MgSeF (C2/m)

MgSeF was built from CaOF (C2/m) by replacing Ca by Mg, then replacing O by Se.

Method
Structure relaxed by r2SCAN in our DFT code. Relaxed separately: PBEsol (our DFT code) and the machine-learned potential SevenNet-0.

Computing times, on virtual CPUs of a shared AMD EPYC server
Method | k-points | One run
r2SCAN (our DFT code) | 9×9×5 | 49 s on 1 CPU
r2SCAN (VASP) | 9×9×5 | not given
PBEsol (our DFT code) | 9×9×5 | 33 s on 1 CPU
mTASK (VASP) | 9×9×5 | not given
mBJ (VASP) | 9×9×5 | not given
PBE0-1/3 (VASP) | 5×5×3 | not given
HSE06 (our DFT code) | 5×5×3 | 59 s on 1 CPU
SevenNet-0 | n/a | under 1 s on 1 CPU
One run is the wall time to compute the 6-atom cell from scratch, at fixed geometry with those k-points, plus any analysis of its bands, orbitals and charges, which differs between methods. Semilocal runs correct the energies, forces and stresses of PBE0-1/3 (VASP) and HSE06 (our DFT code) for a coarse k-mesh, and a single run's time leaves them out.

An atom moved by 0.8 Å as the cell relaxed, so its bonds may not be those that it was built with. The cell's proportions changed by 54% as it relaxed. A machine-learned potential finds that this structure, once disturbed, distorts and gains at least 11 meV per atom.

Structure
{"space_group": "C2/m (No. 12)", "abc_angstrom": [10.467, 3.579, 6.356], "angles": [90, 102.98, 90], "sites": [["Se", "4i", 0.3829, 0, 0.4821], ["F", "4i", 0.1724, 0, 0.0482], ["Mg", "4i", 0.7419, 0, 0.1992]]}

Mg has 3 F at 1.98 to 2.08 and 3 Se at 2.65 to 2.72 Å.

Stability
At 0 K, r2SCAN finds no imaginary vibration at the zone centre, though PBEsol finds almost no stiffness against one strain.

Properties
Method | Formation energy (eV/atom) | Volume per atom (Å³) | Highest TO phonon at Γ (cm⁻¹)
r2SCAN | −2.197 | 19.33 | 436
PBEsol | −2.007 | 19.11 | 423
SevenNet-0 | −2.019 | 19.69 | 353

It has no band gap in r2SCAN. PBEsol+D3 in the program GPAW has no result, as it relaxes the crystal to another structure.